Computed properties of HfZr2N3 (C2/c)

HfZr2N3 was modelled from HfZr2N3 (Immm; itself made from ZrN by substitution) by rearranging the Zr and Hf atoms into a pattern of space group C2/c.

PBEsol: plane-wave DFT (VASP), gave the structure
SevenNet-l3i5: machine-learned potential, relaxed for itself

Computing times, on virtual CPUs of a shared server
Method | k-points | One run
PBEsol (VASP) | 7×6×7 | 4.4 min on 2 CPUs
SevenNet-l3i5 | n/a | under 1 s on 1 CPU
One run is the wall time to compute the 12-atom cell from scratch, at fixed geometry with those k-points, plus any analysis of its bands, orbitals and charges, which differs between methods.

The density of states is a broadened average over interpolated bands, and can be 20% or more from the value at the Fermi level itself. The k-mesh alone can make changes of about 3% in the density of states, so its trend here is hardly resolved.

The crystal is monoclinic (C2/c). Its primitive cell in extended XYZ format, in Å:
12
Lattice="3.2092 4.5355 0.0023 3.2019 -4.5304 0.0023 1.608 2.2678 -4.8092" pbc="T T T"
N 3.212 4.536 -3.258
N 3.208 0.003 -3.258
N 4.839 2.306 -1.628
N 4.78 -2.299 -1.628
N 0.028 0.036 -0.078
N 3.178 -0.033 -0.076
Zr 6.415 2.272 -3.261
Zr 3.21 2.269 -3.252
Zr 4.809 0.004 -1.657
Zr 3.207 2.269 -0.047
Hf 1.604 0.001 -1.661
Hf 3.204 -2.264 -0.045

Method | Formation energy (eV/atom) | Volume per atom (Å³) | Bulk modulus (GPa) | Density of states within 0.4 eV of E_F (states/eV per atom)
PBEsol | −1.978 | 11.65 | n/a | 0.31
SevenNet-l3i5 | −1.749 | 12.06 | 250 | n/a

It has no band gap in PBEsol, and the states at the Fermi level are mainly Zr d and Hf d.

At 0 K, SevenNet-l3i5 finds no imaginary vibration at the zone centre.